Relaxed structures: ZrNbTa2Si4

Hydrostatic pressure was applied to ZrNbTa2Si4. The atoms and the lattice relaxed at each pressure.

ZrNbTa2Si4 (Pmmm), at 3 GPa, relaxed in PBEsol (VASP):
{"group": "Pmmm", "cell": {"a": 3.592, "b": 4.623, "c": 7.533}, "sites": [["Nb", "1g", 0, 0.5, 0.5], ["Si", "2q", 0, 0, 0.256], ["Si", "2t", 0.5, 0.5, 0.252], ["Ta", "1d", 0.5, 0, 0.5], ["Ta", "1e", 0, 0.5, 0], ["Zr", "1b", 0.5, 0, 0]]}

ZrNbTa2Si4 (Pmmm), at 6 GPa, relaxed in PBEsol (VASP):
{"group": "Pmmm", "cell": {"a": 3.578, "b": 4.585, "c": 7.503}, "sites": [["Nb", "1g", 0, 0.5, 0.5], ["Si", "2q", 0, 0, 0.2557], ["Si", "2t", 0.5, 0.5, 0.2521], ["Ta", "1d", 0.5, 0, 0.5], ["Ta", "1e", 0, 0.5, 0], ["Zr", "1b", 0.5, 0, 0]]}

ZrNbTa2Si4 (Pmmm), at 9 GPa, relaxed in PBEsol (VASP):
{"group": "Pmmm", "cell": {"a": 3.564, "b": 4.549, "c": 7.475}, "sites": [["Nb", "1g", 0, 0.5, 0.5], ["Si", "2q", 0, 0, 0.2555], ["Si", "2t", 0.5, 0.5, 0.2522], ["Ta", "1d", 0.5, 0, 0.5], ["Ta", "1e", 0, 0.5, 0], ["Zr", "1b", 0.5, 0, 0]]}
